Relaxed structures: SnS2

Hydrostatic pressure was applied to SnS2. The atoms and the lattice relaxed at each pressure.

SnS2 (P-3m1), relaxed in PBE+D3 (CP2K):
{"group": "P-3m1", "cell": {"a": 3.722, "c": 5.805}, "sites": [["S", "2d", "1/3", "2/3", 0.2564], ["Sn", "1a", 0, 0, 0]]}

SnS2 (P-3m1), at 0.5 GPa, relaxed in PBE+D3(BJ) (Quantum ESPRESSO):
{"group": "P-3m1", "cell": {"a": 3.661, "c": 5.706}, "sites": [["S", "2d", "1/3", "2/3", 0.259], ["Sn", "1a", 0, 0, 0]]}

SnS2 (P-3m1), at 0.5 GPa, relaxed in r2SCAN+D3(BJ) (VASP):
{"group": "P-3m1", "cell": {"a": 3.647, "c": 5.872}, "sites": [["S", "2d", "1/3", "2/3", 0.249], ["Sn", "1a", 0, 0, 0]]}

SnS2 (P-3m1), at 0.5 GPa, relaxed in PBE+D3 (CP2K):
{"group": "P-3m1", "cell": {"a": 3.715, "c": 5.724}, "sites": [["S", "2d", "1/3", "2/3", 0.2599], ["Sn", "1a", 0, 0, 0]]}

SnS2 (P-3m1), at 1 GPa, relaxed in PBE+D3(BJ) (Quantum ESPRESSO):
{"group": "P-3m1", "cell": {"a": 3.655, "c": 5.642}, "sites": [["S", "2d", "1/3", "2/3", 0.2618], ["Sn", "1a", 0, 0, 0]]}

SnS2 (P-3m1), at 1 GPa, relaxed in r2SCAN+D3(BJ) (VASP):
{"group": "P-3m1", "cell": {"a": 3.641, "c": 5.804}, "sites": [["S", "2d", "1/3", "2/3", 0.2519], ["Sn", "1a", 0, 0, 0]]}

SnS2 (P-3m1), at 1 GPa, relaxed in PBE+D3 (CP2K):
{"group": "P-3m1", "cell": {"a": 3.71, "c": 5.653}, "sites": [["S", "2d", "1/3", "2/3", 0.2629], ["Sn", "1a", 0, 0, 0]]}

SnS2 (P-3m1), at 1.5 GPa, relaxed in PBE+D3(BJ) (Quantum ESPRESSO):
{"group": "P-3m1", "cell": {"a": 3.649, "c": 5.59}, "sites": [["S", "2d", "1/3", "2/3", 0.2642], ["Sn", "1a", 0, 0, 0]]}

SnS2 (P-3m1), at 1.5 GPa, relaxed in PBE+D3 (CP2K):
{"group": "P-3m1", "cell": {"a": 3.704, "c": 5.591}, "sites": [["S", "2d", "1/3", "2/3", 0.2656], ["Sn", "1a", 0, 0, 0]]}
